Monoclinic Sn2PbCdZnSe5 from first principles

This crystal was modelled from Pb3CdZnTe5 (Cm; itself made from PbTe by substitution) by replacing Te by Se, then replacing 66.7% of the Pb by Sn in an ordered pattern.

The geometry is from PBE (VASP, 450 eV cutoff) under symmetry constraints. Single-point runs followed with the hybrid HSE06@PBE (GPAW). Values from the machine-learned potential PET-OMat-S follow a separate relaxation.

Computing times, on virtual CPUs of a shared server
Method | k-points | One run
PBE (VASP) | 6×6×6 | not given
HSE06@PBE (GPAW) | 4×4×4 | 25 min on 8 CPUs
PET-OMat-S | n/a | under 1 s on 1 CPU
One run is the wall time to compute the 10-atom cell from scratch, at fixed geometry with those k-points, plus any analysis of its bands, orbitals and charges, which differs between methods.

A machine-learned potential finds that this structure, once disturbed, distorts and gains at least 22 meV per atom. The HSE06@PBE k-mesh misses a band edge, which was reached by a step of 0.17 eV along the PBE bands. Spin-orbit coupling is left out of the properties listed below, though the crystal holds Pb.

The crystal is monoclinic (Cm). Its primitive cell in POSCAR format:
Sn2PbCdZnSe5
1.0
-4.0876 0 0
2.0438 -3.0249 6.242
2.0438 7.3879 6.2565
Zn Cd Se Sn Pb
1 1 5 2 1
Direct
0.4258 0.7191 0.1324
0.8217 0.9049 0.7385
0.9845 0.9599 0.0092
0.1861 0.6053 0.7669
0.3817 0.1604 0.6029
0.5814 0.7863 0.3765
0.8026 0.448 0.1571
0.6054 0.3048 0.9059
0.0011 0.4958 0.5065
0.2098 0.1155 0.304

Zn has 5 Se at 2.52 to 2.75 Å; Cd has 5 Se at 2.74 to 2.88 Å; Sn has 6 Se at 2.81 to 3.48 Å.

Method | Band gap (eV) | Formation energy (eV/atom) | Volume per atom (Å³)
PBE | 0.23 | −0.449 | 26.59
HSE06@PBE | 0.60 | n/a | n/a
PET-OMat-S | n/a | −0.457 | 26.55

At 0 K, PET-OMat-S finds it unstable, with imaginary vibration at the zone centre (down to 48i cm⁻¹).